Computed properties of Cs2InCrI5Cl (I4mm)

This crystal was built from Cs2InCrBr6 (Fm-3m) by replacing Br by Cl, then replacing 83.3% of the Cl by I in an ordered pattern.

Method
We optimised the atoms and lattice with plane-wave HSE06, keeping the symmetry. For comparison we relaxed it with r2SCAN and the machine-learned potential MACE-MPA-0.

Computing times, on virtual CPUs of a shared AMD EPYC server
Method | k-points | One run
HSE06 | 4×4×4 | 2.4 min on 8 CPUs
r2SCAN | 4×4×4 | 2.2 min on 2 CPUs
HISS | 2×2×2 | 2.8 min on 2 CPUs
MACE-MPA-0 | n/a | 1.7 s on 1 CPU
PBEsol+DMFT (w2dynamics) | 6×6×6 | not given
One run is the wall time to compute the 10-atom cell from scratch, at fixed geometry with those k-points, plus any analysis of its bands, orbitals and charges, which differs between methods. DMFT's k-points and times are for primitive cells, which can have fewer atoms, and one run covers its bands and all the iterations of its loop.

Spin-orbit coupling is left out of the properties listed below, though the crystal holds I. The formation energy's elemental references include the I2 molecule. Bulk Cs2InCrI5Cl was computed with parallel spins. At its relaxed geometry under PBEsol, one antiparallel start ends about 30 meV per magnetic atom lower, so the moment, gap and stability given are not the ground state's.

Properties
Property | HSE06 | r2SCAN | MACE-MPA-0
Band gap (eV) | 1.18 | 0.68 | n/a
Formation energy (eV/atom) | −1.214 | −1.317 | −1.121
Spin moment per atom (μB) | 0.30 | 0.30 | n/a
Volume per atom (Å³) | 42.11 | 41.10 | 42.89
Harmonic-mean electron mass (m_e) | n/a | 0.335 | n/a
Harmonic-mean hole mass (m_e) | n/a | 0.17 | n/a

PBEsol in a DFT program disagrees on the harmonic-mean hole mass, giving 0.46 m_e. Dynamical mean-field theory (PBEsol+DMFT in w2dynamics; U = 5.7 eV and J = 0.7 eV on Cr d; a static U of 4 eV on Cl p and 3 eV on I p) describes the paramagnet at 600 K. Such results depend on U and J, and a gap is typically 0.6 eV off. The paramagnet is an insulator, whose states are 13% Cr d just below the gap and 43% just above. It has a gap of about 0.7 eV and unscreened d moments of up to 3.5 μB.

Stability
At 0 K, PBEsol in a DFT program finds a vibration that is very soft or unstable.

Structure
data_Cs2InCrI5Cl
_symmetry_space_group_name_H-M 'I4mm'
_symmetry_Int_Tables_number 107
_cell_length_a 8.572
_cell_length_b 8.572
_cell_length_c 11.46
_cell_angle_alpha 90
_cell_angle_beta 90
_cell_angle_gamma 90
loop_
_atom_site_label
_atom_site_fract_x
_atom_site_fract_y
_atom_site_fract_z
Cr1 0 0 0.5086
I1 0.2713 0.2713 0.007
Cl1 0 0 0.7139
I2 0 0 0.2691
In1 0 0 0.9774
Cs1 0 0.5 0.2516